Crystal record: Ti4BiSb3 (R3)

Ti4BiSb3 was modelled from ZrBi (P213) by replacing Zr by Ti, then replacing 75% of the Bi by Sb in an ordered pattern.

How was it computed?
The geometry is from r2SCAN (our DFT code, 500 eV cutoff) under symmetry constraints. Values from the hybrid HSE06 (our DFT code), PBEsol (our DFT code) and the machine-learned potential PET-MAD-S 1.6 follow a separate relaxation.

Computing times, on virtual CPUs of a shared AMD EPYC server
Method | k-points | One run
r2SCAN (our DFT code) | 6×6×6 | 64 s on 1 CPU
r2SCAN (VASP) | 6×6×6 | not given
PBEsol (our DFT code) | 6×6×6 | 49 s on 1 CPU
MS2 (VASP) | 6×6×6 | not given
MS-PBEl (VASP) | 6×6×6 | not given
HSE06 (our DFT code) | 5×5×5 | 52 s on 4 CPUs
HSE12s (our DFT code) | 5×5×5 | 56 s on 4 CPUs
PET-MAD-S 1.6 | n/a | under 1 s on 1 CPU
One run is the wall time to compute the 8-atom cell from scratch, at fixed geometry with those k-points, plus any analysis of its bands, orbitals and charges, which differs between methods.

HSE06 tends to make a metal's bands too wide and its moments too large, so a GGA is often nearer to measurement. The density of states is a broadened average over interpolated bands, and can be 20% or more from the value at the Fermi level itself.

Where are the atoms?
Trigonal, R3 (No. 146, hexagonal axes), with a = 7.646 Å, c = 9.527 Å
Ti 3a (0, 0, 0.104), 9b (0.3164, 0.4105, 0.300)
Bi 3a (0, 0, 0.406)
Sb 9b (0.3939, 0.1054, 0.197)

What does the calculation predict?
Method | Formation energy (eV/atom) | Volume per atom (Å³) | Bulk modulus (GPa) | Density of states within 0.4 eV of E_F (states/eV per atom)
r2SCAN | −0.441 | 20.10 | n/a | 0.58
HSE06 | −0.467 | 19.71 | n/a | 0.44
PBEsol | −0.477 | 19.52 | n/a | 0.62
PET-MAD-S 1.6 | −0.444 | 20.29 | 92 | n/a

It has no band gap in r2SCAN, and the states at the Fermi level are mainly Ti d. It has none in HSE06 or HSE12s either.

What is known of its stability?
At 0 K, PET-MAD-S 1.6 finds no imaginary vibration in a supercell of 64 atoms. Its r2SCAN energy of mixing from TiBi and TiSb in the P213 structure is +6 meV/atom.